Monoclinic Ca2Mg3Au2Ga from first principles

The starting structure is a calculated one from the Open Quantum Materials Database.

We optimised the atoms and lattice with plane-wave r2SCAN in our DFT code, keeping the symmetry. For comparison we relaxed it with PBEsol (our DFT code) and the machine-learned potential SevenNet-0.

Computing times, on virtual CPUs of a shared AMD EPYC server
Method | k-points | One run
r2SCAN (our DFT code) | 9×9×5 | 3.5 min on 1 CPU
r2SCAN (VASP) | 9×9×5 | not given
PBEsol (our DFT code) | 9×9×5 | 94 s on 1 CPU
OFR2 (VASP) | 9×9×5 | not given
HSE06 (our DFT code) | 9×9×5 | 86 s on 12 CPUs
SevenNet-0 | n/a | under 1 s on 1 CPU
One run is the wall time to compute the 8-atom cell from scratch, at fixed geometry with those k-points, plus any analysis of its bands, orbitals and charges, which differs between methods.

The density of states is a broadened average over interpolated bands, and can be 20% or more from the value at the Fermi level itself.

The crystal is monoclinic (Cm). Its primitive cell in POSCAR format:
Ca2Mg3Au2Ga
1.0
5.2261 -2.1899 0.0043
5.2261 2.1899 0.0043
-0.1843 0 7.9276
Mg Ca Ga Au
3 2 1 2
Direct
0.5908 0.5908 0.6869
0.5881 0.5881 0.2957
0.283 0.283 0.8037
0.9972 0.9972 0.0023
0.8753 0.8753 0.4764
0.2912 0.2912 0.1859
0.7129 0.7129 0.9993
0.1644 0.1644 0.4849

Property | r2SCAN | PBEsol | SevenNet-0
Formation energy (eV/atom) | −0.556 | −0.534 | −0.538
Volume per atom (Å³) | 22.68 | 22.23 | 23.16
Bulk modulus (GPa) | n/a | 52 | 47
Density of states at E_F (states/eV per atom) | 0.46 | 0.49 | n/a
Shear modulus (GPa) | n/a | 21 | 13
Debye temperature from elasticity (K) | n/a | 228 | 179
Highest phonon at Γ (cm⁻¹) | n/a | 267 | 228

It has no band gap in r2SCAN. It has none in HSE06 either.

At 0 K, PBEsol finds no imaginary vibration at the zone centre.